Relaxed structures: LaYCu2Sb4

One point defect at a time was put into LaYCu2Sb4: La vacancy; B interstitial. The perfect cell has 32 atoms. Its lattice was held, and the atoms relaxed.

A neutral La vacancy in LaYCu2Sb4 (P4mm), 32-atom cell, relaxed in PBEsol (VASP):
{"group": "I4mm", "cell": {"a": 8.595, "c": 19.917}, "sites": [["Cu", "8d", 0, 0.2316, 0.503], ["Cu", "8d", 0, 0.2326, 0.002], ["La", "2a", 0, 0, 0.8748], ["La", "4b", 0, 0.5, 0.377], ["Sb", "2a", 0, 0, 0.0872], ["Sb", "2a", 0, 0, 0.5879], ["Sb", "4b", 0, 0.5, 0.0714], ["Sb", "8c", 0.2459, 0.2459, 0.4276], ["Sb", "8d", 0, 0.2488, 0.247], ["Sb", "8d", 0, 0.2522, 0.7444], ["Y", "8c", 0.2497, 0.2497, 0.1209]]}

A neutral B interstitial in LaYCu2Sb4 (P4mm), 32-atom cell, relaxed in PBEsol (VASP):
33
Lattice="0 8.5955 0 -8.5955 0 0 4.2977 4.2977 9.9587" pbc="T T T"
Sb 0 6.381 0.001
La -6.436 2.084 2.454
La -2.16 2.084 2.454
La -6.424 6.381 2.47
La -2.172 6.381 2.47
Sb -4.298 4.241 3.509
Sb 0 4.253 3.489
Sb -4.298 8.522 3.509
Sb 0 8.51 3.489
Cu -2.142 4.305 5.046
Cu 2.142 4.305 5.046
Cu 0 6.381 4.994
Cu -2.142 8.458 5.046
Cu 2.142 8.458 5.046
Cu -4.298 10.679 4.976
Cu 0 10.679 4.959
Cu -4.298 6.381 5.094
Sb -2.083 10.679 6.485
Sb 2.083 10.679 6.485
Sb -2.174 6.381 6.665
Sb 2.174 6.381 6.665
Y -4.298 3.929 7.436
Y -4.298 8.834 7.436
Y 0 4.205 7.45
B -4.298 6.381 7.535
Y 0 8.558 7.45
Sb -4.298 6.381 9.791
Sb 0 6.381 9.862
Sb -2.134 8.55 9.869
Sb 2.134 8.55 9.869
Sb 0 10.679 9.859
Sb -2.134 12.808 9.869
Sb 2.134 12.808 9.869
